Computed properties of MgSnZnSe3 (P4/nmm)

MgSnZnSe3 was derived from MgSnZnO3 (P4/nmm; itself made from SnO by substitution) by replacing O by Se.

VASP relaxed the cell in rev-vdW-DF2, with PBE PAW potentials (Mg, Zn, Se, Sn_d), a 520 eV cutoff, Gaussian smearing of 0.1 eV.

Computing times, on virtual CPUs of a shared server
Method | k-points | One run
rev-vdW-DF2 (VASP) | 6×6×2 | 2 min on 4 CPUs
One run is the wall time to compute the 12-atom cell from scratch, at fixed geometry with those k-points, plus any analysis of its bands, orbitals and charges, which differs between methods.

A machine-learned potential finds that this structure, once disturbed, distorts and gains at least 328 meV per atom. The density of states is a broadened average over interpolated bands, and can be 20% or more from the value at the Fermi level itself. The orbitals' densities at the program's own Fermi level add up to more than the rev-vdW-DF2 density of states. Two such values in three are over 10% too low, and some by half.

Formation energy (eV/atom): rev-vdW-DF2 gives −0.429
Volume per atom (Å³): rev-vdW-DF2 gives 26.33
Density of states within 0.4 eV of E_F (states/eV per atom): rev-vdW-DF2 gives 0.25

It has no band gap in rev-vdW-DF2, and the states at the Fermi level are mainly Se p.

The crystal is tetragonal (P4/nmm). Its primitive cell in POSCAR format:
MgSnZnSe3
1.0
5.0955 0 0
0 5.0955 0
0 0 12.1682
Se Mg Zn Sn
6 2 2 2
Direct
0.5 0.5 0
0 0 0
0.5 0.5 0.3225
0 0 0.3225
0.5 0.5 0.6775
0 0 0.6775
0.5 0 0.2764
0 0.5 0.7236
0 0.5 0.029
0.5 0 0.971
0 0.5 0.4313
0.5 0 0.5687